Relaxed structures: Ca3GeO

In Ca3GeO, a fraction x of the O atoms was replaced by S. Every composition used one cell of 10 atoms with 2 of these sites, and the atoms and the lattice relaxed.

Ca3GeO (Pm-3m), relaxed in PBE (Quantum ESPRESSO):
{"group": "Pm-3m", "cell": {"a": 4.736}, "sites": [["Ca", "3c", 0, 0.5, 0.5], ["Ge", "1a", 0, 0, 0], ["O", "1b", 0.5, 0.5, 0.5]]}

Ca3GeS (Pm-3m), relaxed in PBE (Quantum ESPRESSO):
{"group": "Pm-3m", "cell": {"a": 5.256}, "sites": [["Ca", "3c", 0, 0.5, 0.5], ["Ge", "1a", 0, 0, 0], ["S", "1b", 0.5, 0.5, 0.5]]}
